Crystal record: GeSiN2S (Cm)

This crystal was built from GeSiN2O (Cm; itself made from Si2N2O by substitution) by replacing O by S.

How was it computed?
PBE: plane-wave DFT (VASP), gave the structure
HSE06+D3(BJ): hybrid DFT (VASP), at the PBE geometry
MACE-MPA-0: machine-learned potential, relaxed for itself

Computing times, on virtual CPUs of a shared server
Method | k-points | One run
PBE (VASP) | 5×5×5 | 2.9 min on 1 CPU
SCAN (VASP) | 5×5×5 | 3.7 min on 2 CPUs
HSE06+D3(BJ) (VASP) | 3×3×3 | 3.6 min on 4 CPUs
MACE-MPA-0 | n/a | under 1 s on 1 CPU
One run is the wall time to compute the 10-atom cell from scratch, at fixed geometry with those k-points, plus any analysis of its bands, orbitals and charges, which differs between methods.

The HSE06+D3(BJ) k-mesh misses a band edge, which was reached by a step of 0.08 eV along the PBE bands. The formation energy's elemental references include the S8 molecule. In PBE, the valence edge lies off the points of symmetry and was only roughly located, which at times puts the hole mass 10% or more off.

Where are the atoms?
The crystal is monoclinic (Cm). Its primitive cell in extended XYZ format, in Å:
10
Lattice="2.846 5.2762 0.0107 2.846 -5.2762 0.0107 0.0273 0 -5.0377" pbc="T T T"
N 2.186 2.917 -3.237
N 3.64 -3.066 -0.609
N 3.64 3.066 -0.609
N 2.186 -2.917 -3.237
S 3.927 0 -0.787
S 1.498 0 -3.245
Si 3.738 -3.329 -3.943
Si 3.738 3.329 -3.943
Ge 2.016 3.373 -1.439
Ge 2.016 -3.373 -1.439

What does the calculation predict?
Property | Method and value
Band gap (eV) | PBE gives 2.87, HSE06+D3(BJ) gives 4.22
Formation energy (eV/atom) | PBE gives −0.496, MACE-MPA-0 gives −0.517
Volume per atom (Å³) | PBE gives 15.13, MACE-MPA-0 gives 14.97
Bulk modulus (GPa) | MACE-MPA-0 gives 85
Harmonic-mean electron mass (m_e) | PBE gives 0.450
Harmonic-mean hole mass (m_e) | PBE gives 1.52

In PBE the gap is indirect; the valence edge is mainly S p and N p. In GPAW, PBE gives a formation energy of −0.449 eV/atom.

What is known of its stability?
At 0 K, MACE-MPA-0 finds no imaginary vibration in a supercell of 80 atoms.